Relaxed structures: In4NSb3

The amount of Cd in In4NSb3 was varied, by putting it in place of one In atom (next to 2 N) in cells of 32, 16 and 8 atoms. In each cell the atoms and the lattice relaxed.

In4NSb3 (P-4m2), relaxed in PBE (Quantum ESPRESSO):
{"group": "P-4m2", "cell": {"a": 4.397, "c": 12.447}, "sites": [["In", "2g", 0, 0.5, 0.1427], ["In", "2g", 0, 0.5, 0.5734], ["N", "1d", 0, 0, 0.5], ["Sb", "1a", 0, 0, 0], ["Sb", "2f", 0.5, 0.5, 0.2827]]}

In4NSb3 (P-4m2), relaxed in SCAN (VASP):
{"group": "P-4m2", "cell": {"a": 4.34, "c": 12.209}, "sites": [["In", "2g", 0, 0.5, 0.1424], ["In", "2g", 0, 0.5, 0.5748], ["N", "1d", 0, 0, 0.5], ["Sb", "1a", 0, 0, 0], ["Sb", "2f", 0.5, 0.5, 0.2822]]}

In4NSb3 (P-4m2), relaxed in revPBE (SIESTA):
{"group": "P-4m2", "cell": {"a": 4.468, "c": 12.634}, "sites": [["In", "2g", 0, 0.5, 0.1417], ["In", "2g", 0, 0.5, 0.5761], ["N", "1d", 0, 0, 0.5], ["Sb", "1a", 0, 0, 0], ["Sb", "2f", 0.5, 0.5, 0.281]]}

Cd substituting for In (next to 2 N) in In4NSb3 (P-4m2), 6.25% Cd, relaxed in PBEsol (VASP):
32
Lattice="0 8.5233 0 -8.7081 0 0 4.3541 4.2616 12.3153" pbc="T T T"
Sb -4.305 0 0
Sb -0.049 0 0
In -4.377 2.151 1.775
In 0.023 2.151 1.775
In -4.377 6.372 1.775
In 0.023 6.372 1.775
Sb -2.177 2.107 3.443
Sb -2.177 6.416 3.443
Sb -6.531 2.005 3.49
Sb -6.531 6.518 3.49
In -6.531 4.262 5.169
In -2.177 4.262 5.228
In -2.177 8.523 5.311
Cd -6.531 8.523 5.453
N -4.347 4.262 6.111
N -0.007 4.262 6.111
N -4.218 8.523 6.215
N -0.136 8.523 6.215
In -4.324 6.389 7.051
In -0.03 6.389 7.051
In -4.324 10.657 7.051
In -0.03 10.657 7.051
Sb -2.177 6.331 8.849
Sb 2.177 6.417 8.777
Sb 2.177 10.63 8.777
Sb -2.177 10.716 8.849
In 2.177 4.262 10.509
In -2.177 8.523 10.506
In 2.177 8.523 10.572
In -2.177 4.262 10.665
Sb -4.33 8.523 12.277
Sb -0.024 8.523 12.277

Cd substituting for In (next to 2 N) in In4NSb3 (P-4m2), 6.25% Cd, relaxed in revPBE (SIESTA):
32
Lattice="0 8.8197 0 -8.9726 0 0 4.4863 4.4099 12.7088" pbc="T T T"
Sb -4.449 0 -0.001
Sb -0.037 0 -0.001
In -4.498 2.221 1.813
In 0.011 2.221 1.813
In -4.498 6.599 1.813
In 0.011 6.599 1.813
Sb -2.243 2.181 3.541
Sb -2.243 6.639 3.541
Sb -6.729 2.124 3.561
Sb -6.729 6.695 3.561
In -6.729 4.41 5.33
In -2.243 4.41 5.356
In -2.243 8.82 5.439
Cd -6.729 8.82 5.515
N -4.469 4.41 6.329
N -0.017 4.41 6.329
N -4.348 8.82 6.389
N -0.138 8.82 6.389
In -4.449 6.631 7.321
In -0.037 6.631 7.321
In -4.449 11.008 7.321
In -0.037 11.008 7.321
Sb 2.243 6.63 9.085
Sb 2.243 11.009 9.085
Sb -2.243 6.574 9.17
Sb -2.243 11.065 9.17
In 2.243 4.41 10.866
In -2.243 8.82 10.894
In 2.243 8.82 10.901
In -2.243 4.41 10.995
Sb -4.483 8.82 12.679
Sb -0.003 8.82 12.679

Cd substituting for In (next to 2 N) in In4NSb3 (P-4m2), 12.5% Cd, relaxed in PBEsol (VASP):
16
Lattice="-4.3767 4.2097 0 -4.3767 -4.2097 0 4.3767 0 12.3718" pbc="T T T"
In -4.377 -2.105 1.788
In -4.377 2.105 1.788
Sb -2.188 -2.157 3.464
Sb -2.188 2.157 3.464
In -2.188 0 5.297
Cd -6.565 0 5.384
N -4.244 0 6.199
N -0.132 0 6.199
In 0 -2.105 7.086
In 0 2.105 7.086
Sb -2.188 -2.165 8.842
Sb -2.188 2.165 8.842
In -2.188 0 10.549
In 2.188 0 10.686
Sb -4.339 0 12.336
Sb -0.038 0 12.336

Cd substituting for In (next to 2 N) in In4NSb3 (P-4m2), 12.5% Cd, relaxed in revPBE (SIESTA):
16
Lattice="-4.5142 4.3435 0 -4.5142 -4.3435 0 4.5142 0 12.7854" pbc="T T T"
In -4.514 -2.172 1.829
In -4.514 2.172 1.829
Sb -2.257 -2.186 3.549
Sb -2.257 2.186 3.549
Cd -6.771 0 5.482
In -2.257 0 5.477
N -4.379 0 6.407
N -0.135 0 6.407
In 0 -2.172 7.367
In 0 2.172 7.367
Sb -2.257 -2.228 9.166
Sb -2.257 2.228 9.166
In -2.257 0 10.922
In 2.257 0 11.053
Sb -4.478 0 12.749
Sb -0.036 0 12.749

Cd substituting for In (next to 2 N) in In4NSb3 (P-4m2), 25% Cd, relaxed in PBEsol (VASP):
8
Lattice="4.4237 0 0 0 3.9269 0 0 0 12.9865" pbc="T T T"
In 0 1.963 1.898
Sb 2.212 1.963 3.553
Cd 2.212 0 5.681
N 0 0 6.483
In 0 1.963 7.487
Sb 2.212 1.963 9.246
In 2.212 0 11.205
Sb 0 0 12.886

Cd substituting for In (next to 2 N) in In4NSb3 (P-4m2), 25% Cd, relaxed in PBE (Quantum ESPRESSO):
8
Lattice="4.4883 0 0 0 3.9894 0 0 0 13.2227" pbc="T T T"
In 0 1.995 1.917
Sb 2.244 1.995 3.598
Cd 2.244 0 5.778
N 0 0 6.625
In 0 1.995 7.637
Sb 2.244 1.995 9.425
In 2.244 0 11.406
Sb 0 0 13.116

Cd substituting for In (next to 2 N) in In4NSb3 (P-4m2), 25% Cd, relaxed in SCAN (VASP):
8
Lattice="4.4219 0 0 0 3.9587 0 0 0 12.9317" pbc="T T T"
In 0 1.979 1.876
Sb 2.211 1.979 3.537
Cd 2.211 0 5.643
N 0 0 6.47
In 0 1.979 7.459
Sb 2.211 1.979 9.225
In 2.211 0 11.147
Sb 0 0 12.836

Cd substituting for In (next to 2 N) in In4NSb3 (P-4m2), 25% Cd, relaxed in revPBE (SIESTA):
8
Lattice="4.5463 0 0 0 4.0816 0 0 0 13.3451" pbc="T T T"
In 0 2.041 1.926
Sb 2.273 2.041 3.627
Cd 2.273 0 5.82
N 0 0 6.68
In 0 2.041 7.714
Sb 2.273 2.041 9.528
In 2.273 0 11.515
Sb 0 0 13.245
